Sr2Al3 (Fdd2)

Sr2Al3 was derived from Ca2Al3 (Fdd2) by replacing Ca by Sr.

We optimised the atoms and lattice with plane-wave r2SCAN, keeping the symmetry. For comparison we relaxed it with the hybrid HSE06.

Computing times, on virtual CPUs of a shared Intel Xeon server
Method | k-points | One run
r2SCAN | 6×6×6 | 2.5 min on 1 CPU
r2SCAN+D3(BJ)+SOC | 6×6×6 | 2.3 min on 4 CPUs
HSE06 | 6×6×6 | 2.4 min on 6 CPUs
One run is the wall time to compute the 10-atom cell from scratch, at fixed geometry with those k-points, plus any analysis of its bands, orbitals and charges, which differs between methods.

The resistivity is only the part that phonons cause in a perfect, ordered crystal, by the Boltzmann equation with harmonic phonons and no thermal expansion. In tests, half of 74 compounds measured 1.1 to 2 times r2SCAN's value, or 1.2 to 2.1 times PBEsol's, in part from their defects. A quarter measured more, carbides often several times as much, and a few about a third less than was computed. With a mean free path under about 3 nm a real metal's resistivity begins to saturate. That is left out, and may be why PBEsol puts titanium's and vanadium's about 25% high. Vanadium's is 60% high in r2SCAN, which makes its coupling too strong. The mean over directions is the inverse of the mean conductivity, and is near a polycrystal's value. HSE06 tends to make a metal's bands too wide and its moments too large, so a GGA is often nearer to measurement.

The crystal is orthorhombic (Fdd2). Its primitive cell in extended XYZ format, in Å:
10
Lattice="0 8.2375 3.2261 5.2648 0 3.2261 5.2648 8.2375 0" pbc="T T T"
Al 5.265 8.238 4.854
Al 2.632 4.119 0.015
Al 6.113 6.17 3.244
Al 4.416 10.305 3.244
Al 7.049 10.289 4.857
Al 8.746 14.424 4.857
Sr 6.124 13.173 3.261
Sr 4.406 3.302 3.261
Sr 7.039 9.054 1.648
Sr 3.491 7.421 1.648

Property | Method and value
Formation energy (eV/atom) | r2SCAN gives −0.233, HSE06 gives −0.206
Volume per atom (Å³) | r2SCAN gives 27.98, HSE06 gives 28.04
Resistivity from phonons at 300 K (mean over directions), in μΩ cm | r2SCAN gives 142.9

It has no band gap in r2SCAN, and the states at the Fermi level are mainly Al p. It has none in HSE06 either.

At 0 K, r2SCAN finds no imaginary vibration in a supercell of 80 atoms.